Relaxed structures: YSc2GaN4

Hydrostatic pressure was applied to YSc2GaN4. The atoms and the lattice relaxed at each pressure.

YSc2GaN4 (Cm), relaxed in PBEsol (VASP):
{"group": "Cm", "cell": {"a": 10.471, "b": 3.18, "c": 5.674, "beta": 97.95}, "sites": [["Ga", "2a", 0.4882, 0, 0.4687], ["N", "2a", 0.119, 0, 0.3736], ["N", "2a", 0.1288, 0.5, 0.9118], ["N", "2a", 0.3762, 0, 0.1325], ["N", "2a", 0.388, 0.5, 0.6121], ["Sc", "2a", 0.0034, 0, 0.0088], ["Sc", "2a", 0.2474, 0.5, 0.2475], ["Y", "2a", 0.2491, 0, 0.7449]]}

YSc2GaN4 (Cm), at 4 GPa, relaxed in PBEsol (VASP):
{"group": "Cm", "cell": {"a": 10.406, "b": 3.163, "c": 5.621, "beta": 98.21}, "sites": [["Ga", "2a", 0.4896, 0, 0.4723], ["N", "2a", 0.1191, 0, 0.373], ["N", "2a", 0.1276, 0.5, 0.9085], ["N", "2a", 0.376, 0, 0.1328], ["N", "2a", 0.3883, 0.5, 0.6128], ["Sc", "2a", 0.0026, 0, 0.0079], ["Sc", "2a", 0.2476, 0.5, 0.2479], ["Y", "2a", 0.2492, 0, 0.7448]]}

YSc2GaN4 (Cm), at 8 GPa, relaxed in PBEsol (VASP):
{"group": "Cm", "cell": {"a": 10.346, "b": 3.147, "c": 5.574, "beta": 98.42}, "sites": [["Ga", "2a", 0.491, 0, 0.4757], ["N", "2a", 0.1192, 0, 0.3724], ["N", "2a", 0.1265, 0.5, 0.9055], ["N", "2a", 0.3759, 0, 0.133], ["N", "2a", 0.3884, 0.5, 0.6132], ["Sc", "2a", 0.002, 0, 0.0073], ["Sc", "2a", 0.2477, 0.5, 0.2481], ["Y", "2a", 0.2493, 0, 0.7447]]}

YSc2GaN4 (Cm), at 12 GPa, relaxed in PBEsol (VASP):
{"group": "Cm", "cell": {"a": 10.29, "b": 3.133, "c": 5.531, "beta": 98.59}, "sites": [["Ga", "2a", 0.4922, 0, 0.4789], ["N", "2a", 0.1193, 0, 0.3718], ["N", "2a", 0.1255, 0.5, 0.9026], ["N", "2a", 0.3759, 0, 0.1334], ["N", "2a", 0.3885, 0.5, 0.6134], ["Sc", "2a", 0.0014, 0, 0.007], ["Sc", "2a", 0.2478, 0.5, 0.2483], ["Y", "2a", 0.2494, 0, 0.7446]]}

YSc2GaN4 (Cm), at 16 GPa, relaxed in PBEsol (VASP):
{"group": "Cm", "cell": {"a": 10.239, "b": 3.12, "c": 5.493, "beta": 98.74}, "sites": [["Ga", "2a", 0.4933, 0, 0.4818], ["N", "2a", 0.1194, 0, 0.3713], ["N", "2a", 0.1246, 0.5, 0.9], ["N", "2a", 0.3758, 0, 0.1337], ["N", "2a", 0.3885, 0.5, 0.6134], ["Sc", "2a", 0.001, 0, 0.0069], ["Sc", "2a", 0.2479, 0.5, 0.2485], ["Y", "2a", 0.2496, 0, 0.7445]]}
